Relaxed structures: BaH2

In BaH2, one Ba atom in 8 was replaced by Ca, Sr or La. All runs used one cell of 24 atoms, in which the atoms and the lattice relaxed.

BaH2 (Pnma), relaxed in LDA (VASP):
{"group": "Pnma", "cell": {"a": 6.519, "b": 4.074, "c": 7.638}, "sites": [["Ba", "4c", 0.2405, 0.75, 0.3887], ["H", "4c", 0.0273, 0.25, 0.1903], ["H", "4c", 0.1504, 0.25, 0.5719]]}

BaH2 (Pnma), relaxed in rev-vdW-DF2 (CP2K):
{"group": "Pnma", "cell": {"a": 6.788, "b": 4.144, "c": 7.854}, "sites": [["Ba", "4c", 0.2398, 0.75, 0.3867], ["H", "4c", 0.029, 0.25, 0.1815], ["H", "4c", 0.1458, 0.25, 0.5711]]}

Ca substituting for Ba in BaH2 (Pnma), 1 in 8, relaxed in r2SCAN (VASP):
24
Lattice="-6.6552 4.1208 0.0605 6.6552 4.1208 -0.0605 0.0697 -4.1208 -7.6904" pbc="T T T"
H 4.235 1.03 -7.176
Ba -4.736 1.03 -6.765
H -1.943 1.03 -6.85
Ba 1.634 1.03 -6.841
H -0.028 -1.207 -6.325
H -0.028 3.268 -6.325
H -3.386 2.987 -5.163
H 3.27 3.194 -5.224
Ba 5.122 1.03 -4.77
Ca -1.621 1.03 -4.506
H 0.733 1.03 -4.43
H 1.018 5.151 -4.411
H -1.024 -0.88 -3.363
H -1.024 2.94 -3.363
Ba -5.065 3.104 -2.984
Ba 1.59 3.077 -3.045
H -3.055 1.03 -2.55
H 3.522 1.03 -2.42
H 0.15 5.151 -1.547
H 0.195 1.03 -1.387
Ba 4.944 3.125 -0.891
Ba -1.711 3.056 -0.83
H 2.35 3.132 -0.589
H -4.305 3.049 -0.529

Ca substituting for Ba in BaH2 (Pnma), 1 in 8, relaxed in PBEsol (Quantum ESPRESSO):
24
Lattice="-6.5111 4.0962 0.0565 6.5111 4.0962 -0.0565 0.0649 -4.0962 -7.5517" pbc="T T T"
H 4.138 1.024 -7.03
Ba -4.622 1.024 -6.678
H -1.847 1.024 -6.734
Ba 1.577 1.024 -6.727
H -0.026 -1.199 -6.139
H -0.026 3.247 -6.139
H 3.221 3.176 -5.183
H -3.29 2.969 -5.126
Ba 5.007 1.024 -4.65
Ca -1.579 1.024 -4.426
H 1.022 5.12 -4.36
H 0.72 1.024 -4.34
H -1.025 -0.87 -3.291
H -1.025 2.918 -3.291
Ba -4.954 3.082 -2.96
Ba 1.558 3.062 -3.016
H -2.997 1.024 -2.474
H 3.426 1.024 -2.306
H 0.129 5.12 -1.591
H 0.179 1.024 -1.392
Ba 4.837 3.112 -0.853
Ba -1.674 3.032 -0.797
H 2.269 3.126 -0.587
H -4.242 3.019 -0.531

Ca substituting for Ba in BaH2 (Pnma), 1 in 8, relaxed in LDA (VASP):
24
Lattice="-6.3078 4.0959 0.0465 6.3078 4.0959 -0.0465 0.0524 -4.0959 -7.4146" pbc="T T T"
H 3.999 1.024 -6.868
Ba -4.451 1.024 -6.623
H -1.637 1.024 -6.607
Ba 1.462 1.024 -6.635
H 0.001 -1.229 -5.951
H 0.001 3.277 -5.951
H 3.166 3.198 -5.157
H -3.142 2.946 -5.11
Ba 4.849 1.024 -4.513
Ca -1.556 1.024 -4.319
H 0.695 1.024 -4.26
H 1.048 5.12 -4.316
H -1.053 -0.867 -3.211
H -1.053 2.915 -3.211
Ba -4.8 3.077 -2.959
Ba 1.507 3.066 -3.005
H -2.936 1.024 -2.378
H 3.281 1.024 -2.156
H 0.083 5.12 -1.667
H 0.143 1.024 -1.408
Ba 4.684 3.123 -0.787
Ba -1.624 3.021 -0.741
H 2.135 3.14 -0.594
H -4.173 3.004 -0.548

Sr substituting for Ba in BaH2 (Pnma), 1 in 8, relaxed in r2SCAN (VASP):
24
Lattice="-6.735 4.1168 0.0207 6.735 4.1168 -0.0207 0.0239 -4.1168 -7.7772" pbc="T T T"
H 4.333 1.029 -7.236
H -2.258 1.029 -7.12
Ba -4.918 1.029 -6.861
Ba 1.73 1.029 -6.9
H -0.164 -1.04 -6.345
H -0.164 3.099 -6.345
H -3.499 3.022 -5.268
H 3.236 3.154 -5.289
Ba 5.139 1.029 -4.786
Sr -1.601 1.029 -4.727
H 0.897 1.029 -4.456
H 0.974 5.146 -4.443
H -1.003 -0.946 -3.377
H -1.003 3.004 -3.377
Ba -5.123 3.091 -3.013
Ba 1.612 3.084 -3.034
H -3.132 1.029 -2.551
H 3.565 1.029 -2.476
H 0.184 5.146 -1.471
H 0.203 1.029 -1.374
Ba -1.745 3.077 -0.875
Ba 4.99 3.099 -0.896
H 2.385 3.099 -0.564
H -4.35 3.076 -0.543

Sr substituting for Ba in BaH2 (Pnma), 1 in 8, relaxed in PBEsol (Quantum ESPRESSO):
24
Lattice="-6.6021 4.0867 0.0219 6.6021 4.0867 -0.0219 0.0252 -4.0867 -7.6504" pbc="T T T"
H 4.256 1.022 -7.11
H -2.184 1.022 -6.999
Ba -4.816 1.022 -6.767
Ba 1.691 1.022 -6.799
H -0.153 -1.036 -6.19
H -0.153 3.079 -6.19
H -3.417 3 -5.225
H 3.185 3.13 -5.247
Ba 5.036 1.022 -4.69
Sr -1.568 1.022 -4.64
H 0.885 1.022 -4.385
H 0.972 5.108 -4.384
H -1 -0.936 -3.314
H -1 2.979 -3.314
Ba -5.02 3.068 -2.98
Ba 1.582 3.062 -3.002
H -3.073 1.022 -2.473
H 3.487 1.022 -2.385
H 0.171 5.108 -1.5
H 0.194 1.022 -1.392
Ba 4.894 3.078 -0.869
Ba -1.708 3.052 -0.847
H 2.321 3.081 -0.563
H -4.281 3.049 -0.541

Sr substituting for Ba in BaH2 (Pnma), 1 in 8, relaxed in LDA (VASP):
24
Lattice="-6.4747 4.0457 0.0207 6.4747 4.0457 -0.0207 0.0236 -4.0457 -7.5646" pbc="T T T"
H 4.187 1.011 -7.028
H -2.13 1.011 -6.929
Ba -4.729 1.011 -6.695
Ba 1.654 1.011 -6.721
H -0.157 -1.018 -6.092
H -0.157 3.041 -6.092
H -3.347 2.965 -5.188
H 3.127 3.103 -5.209
Sr -1.54 1.011 -4.597
Ba 4.932 1.011 -4.632
H 0.88 1.011 -4.334
H 0.963 5.057 -4.337
H -0.994 -0.925 -3.277
H -0.994 2.948 -3.277
Ba 1.556 3.031 -2.969
Ba -4.919 3.037 -2.949
H -3.013 1.011 -2.428
H 3.418 1.011 -2.334
H 0.168 5.057 -1.505
H 0.194 1.011 -1.395
Ba 4.804 3.048 -0.859
Ba -1.67 3.021 -0.839
H 2.263 3.051 -0.556
H -4.212 3.017 -0.535

Sr substituting for Ba in BaH2 (Pnma), 1 in 8, relaxed in rev-vdW-DF2 (CP2K):
24
Lattice="-6.729 4.1139 0.0217 6.729 4.1139 -0.0217 0.025 -4.1139 -7.7763" pbc="T T T"
H 4.328 1.028 -7.235
H -2.25 1.028 -7.112
Ba -4.913 1.028 -6.86
Ba 1.725 1.028 -6.9
H -0.166 -1.043 -6.34
H -0.166 3.1 -6.34
H -3.497 3.021 -5.271
H 3.232 3.15 -5.292
Ba 5.131 1.028 -4.785
Sr -1.6 1.028 -4.724
H 0.891 1.028 -4.458
H 0.973 5.142 -4.445
H -1.004 -0.943 -3.376
H -1.004 3 -3.376
Ba -5.115 3.09 -3.013
Ba 1.614 3.081 -3.035
H -3.126 1.028 -2.548
H 3.566 1.028 -2.471
H 0.188 5.142 -1.475
H 0.206 1.028 -1.379
Ba -1.74 3.075 -0.874
Ba 4.989 3.096 -0.896
H 2.384 3.097 -0.566
H -4.345 3.074 -0.544

La substituting for Ba in BaH2 (Pnma), 1 in 8, spin-polarized, relaxed in PBEsol (Quantum ESPRESSO):
24
Lattice="-6.535 4.0682 -0.0008 6.535 4.0682 0.0008 -0.0009 -4.0682 -7.6418" pbc="T T T"
H 4.253 1.017 -7.083
H -2.207 1.017 -6.956
Ba -4.842 1.017 -6.769
Ba 1.66 1.017 -6.787
H -0.278 -0.844 -6.032
H -0.278 2.878 -6.032
H -3.302 2.876 -5.224
H 3.233 3.226 -5.223
La -1.566 1.017 -4.711
Ba 4.941 1.017 -4.634
H 0.778 1.017 -4.372
H 0.938 5.085 -4.372
H -1.033 -0.855 -3.372
H -1.033 2.889 -3.372
Ba -4.946 3.051 -2.996
Ba 1.589 3.051 -2.995
H -2.966 1.017 -2.645
H 3.451 1.017 -2.346
H 0.174 5.085 -1.549
H 0.178 1.017 -1.431
Ba -1.659 3.05 -0.86
Ba 4.877 3.052 -0.859
H -4.254 3.041 -0.543
H 2.281 3.061 -0.542

La substituting for Ba in BaH2 (Pnma), 1 in 8, spin-polarized, relaxed in LDA (VASP):
24
Lattice="-6.373 4.04 0.0002 6.373 4.04 -0.0002 0.0004 -4.04 -7.5569" pbc="T T T"
H 4.194 1.01 -7.002
H -2.135 1.01 -6.887
Ba -4.746 1.01 -6.702
Ba 1.628 1.01 -6.698
H -0.252 -0.853 -5.926
H -0.252 2.873 -5.926
H -3.224 2.875 -5.201
H 3.148 3.185 -5.202
La -1.538 1.01 -4.651
Ba 4.816 1.01 -4.568
H 0.785 1.01 -4.317
H 0.951 5.05 -4.322
H -1.038 -0.856 -3.329
H -1.038 2.876 -3.329
Ba -4.817 3.03 -2.967
Ba 1.556 3.03 -2.967
H -2.9 1.01 -2.585
H 3.361 1.01 -2.285
H 0.164 5.05 -1.576
H 0.162 1.01 -1.474
Ba -1.609 3.034 -0.85
Ba 4.764 3.026 -0.85
H -4.176 3.018 -0.535
H 2.197 3.042 -0.535
